Relaxed structures: Sn2Ge2SSe2Te

Hydrostatic pressure was applied to Sn2Ge2SSe2Te. The atoms and the lattice relaxed at each pressure.

Sn2Ge2SSe2Te (Pm), relaxed in rev-vdW-DF2 (VASP):
{"group": "Pm", "cell": {"a": 4.58, "b": 4.053, "c": 22.67, "beta": 90.27}, "sites": [["Ge", "1a", 0.1208, 0, 0.0649], ["Ge", "1a", 0.4244, 0, 0.3189], ["Ge", "1b", 0.6293, 0.5, 0.1875], ["Ge", "1b", 0.8313, 0.5, 0.4395], ["S", "1a", 0.4812, 0, 0.9343], ["S", "1a", 0.5047, 0, 0.424], ["Se", "1a", 0.0191, 0, 0.669], ["Se", "1a", 0.9957, 0, 0.1753], ["Se", "1b", 0.4847, 0.5, 0.0761], ["Se", "1b", 0.5086, 0.5, 0.563], ["Sn", "1a", 0.0967, 0, 0.5477], ["Sn", "1a", 0.4497, 0, 0.8178], ["Sn", "1b", 0.6071, 0.5, 0.6856], ["Sn", "1b", 0.8552, 0.5, 0.9539], ["Te", "1b", 0.0071, 0.5, 0.3199], ["Te", "1b", 0.9844, 0.5, 0.8227]]}

Sn2Ge2SSe2Te (Pm), at 1.5 GPa, relaxed in rev-vdW-DF2 (VASP):
{"group": "Pm", "cell": {"a": 4.48, "b": 4.026, "c": 22.292, "beta": 90.06}, "sites": [["Ge", "1a", 0.1173, 0, 0.064], ["Ge", "1a", 0.4318, 0, 0.3168], ["Ge", "1b", 0.6239, 0.5, 0.1899], ["Ge", "1b", 0.8334, 0.5, 0.4402], ["S", "1a", 0.4798, 0, 0.9349], ["S", "1a", 0.5008, 0, 0.4236], ["Se", "1a", 0.0186, 0, 0.6696], ["Se", "1a", 0.9977, 0, 0.1763], ["Se", "1b", 0.4871, 0.5, 0.0762], ["Se", "1b", 0.5085, 0.5, 0.5623], ["Sn", "1a", 0.087, 0, 0.5465], ["Sn", "1a", 0.4612, 0, 0.8167], ["Sn", "1b", 0.5945, 0.5, 0.687], ["Sn", "1b", 0.8633, 0.5, 0.9554], ["Te", "1b", 0.0067, 0.5, 0.3186], ["Te", "1b", 0.9884, 0.5, 0.8222]]}

Sn2Ge2SSe2Te (Pm), at 3 GPa, relaxed in rev-vdW-DF2 (VASP):
{"group": "Pm", "cell": {"a": 4.399, "b": 4.004, "c": 22.036, "beta": 90.07}, "sites": [["Ge", "1a", 0.1123, 0, 0.9365], ["Ge", "1a", 0.4416, 0, 0.6846], ["Ge", "1b", 0.617, 0.5, 0.8089], ["Ge", "1b", 0.8403, 0.5, 0.5597], ["S", "1a", 0.4777, 0, 0.0648], ["S", "1a", 0.5011, 0, 0.5765], ["Se", "1a", 0.0175, 0, 0.3297], ["Se", "1a", 0.9978, 0, 0.823], ["Se", "1b", 0.4876, 0.5, 0.9238], ["Se", "1b", 0.5089, 0.5, 0.438], ["Sn", "1a", 0.0784, 0, 0.4539], ["Sn", "1a", 0.4687, 0, 0.1843], ["Sn", "1b", 0.5817, 0.5, 0.3122], ["Sn", "1b", 0.8694, 0.5, 0.0438], ["Te", "1b", 0.0094, 0.5, 0.6823], ["Te", "1b", 0.9906, 0.5, 0.178]]}

Sn2Ge2SSe2Te (Pm), at 4.5 GPa, relaxed in rev-vdW-DF2 (VASP):
{"group": "Pm", "cell": {"a": 4.335, "b": 3.981, "c": 21.828, "beta": 90.14}, "sites": [["Ge", "1a", 0.1084, 0, 0.9367], ["Ge", "1a", 0.4466, 0, 0.6856], ["Ge", "1b", 0.6122, 0.5, 0.8079], ["Ge", "1b", 0.8433, 0.5, 0.5595], ["S", "1a", 0.4771, 0, 0.0648], ["S", "1a", 0.4992, 0, 0.5766], ["Se", "1a", 0.0173, 0, 0.3294], ["Se", "1a", 0.9985, 0, 0.8224], ["Se", "1b", 0.4885, 0.5, 0.9237], ["Se", "1b", 0.5095, 0.5, 0.4381], ["Sn", "1a", 0.0727, 0, 0.4545], ["Sn", "1a", 0.4757, 0, 0.1854], ["Sn", "1b", 0.5723, 0.5, 0.3115], ["Sn", "1b", 0.8756, 0.5, 0.0432], ["Te", "1b", 0.0093, 0.5, 0.6828], ["Te", "1b", 0.9937, 0.5, 0.1779]]}
